Crystal record: CaTaCo5Ni5 (Cmm2)

CaTaCo5Ni5 was modelled from CaHfCo5Ni5 (Cmm2; itself made from HoNi5 by substitution) by replacing Hf by Ta.

Quantum ESPRESSO relaxed the cell in LDA, with GBRV 1.5 ultrasoft LDA pseudopotentials, cutoffs of 50 Ry for the orbitals and 400 Ry for the density, and Gaussian smearing of 0.1 eV. That geometry also served for SCAN (VASP). A copy was also relaxed with the machine-learned potential MACE-MPA-0.

Computing times, on virtual CPUs of a shared server
Method | k-points | One run
LDA (Quantum ESPRESSO) | 8×8×4 | 8.7 min on 16 CPUs
SCAN (VASP) | 8×8×4 | not given
MACE-MPA-0 | n/a | under 1 s on 1 CPU
One run is the wall time to compute the 12-atom cell from scratch, at fixed geometry with those k-points, plus any analysis of its bands, orbitals and charges, which differs between methods.

A machine-learned potential finds that this structure, once disturbed, distorts and gains at least 13 meV per atom. The density of states is a broadened average over interpolated bands, and can be 20% or more from the value at the Fermi level itself. The spins were started parallel, and another order may lie lower. The k-mesh alone can make changes of about 3% in the density of states, so its trend here is hardly resolved.

The crystal is orthorhombic (Cmm2). Its primitive cell in POSCAR format:
CaTaCo5Ni5
1.0
4.0022 0 2.3276
-4.0022 0 2.3276
0 -7.7063 0
Ca Co Ni Ta
1 5 5 1
Direct
0 0 0.0042
0.6512 0.3488 0.9972
0.3488 0.6512 0.9972
0.6817 0.3183 0.4995
0.3183 0.6817 0.4995
0.5 0.5 0.7303
0.5 0 0.247
0.5 0.5 0.2654
0 0.5 0.247
0.5 0 0.7521
0 0.5 0.7521
0 0 0.5087

At 0 K, MACE-MPA-0 finds a vibration that is very soft or unstable. In LDA it is unstable against its elements.

Property | Method and value
Formation energy (eV/atom) | LDA gives 0.054, MACE-MPA-0 gives 0.071
Spin moment per atom (μB) | LDA gives 0.64, SCAN gives 0.77
Volume per atom (Å³) | LDA gives 11.96, MACE-MPA-0 gives 13.10
Density of states within 0.4 eV of E_F (states/eV per atom) | LDA gives 1.31, SCAN gives 0.94

It has no band gap in LDA, and the states at the Fermi level are mainly Co d and Ni d.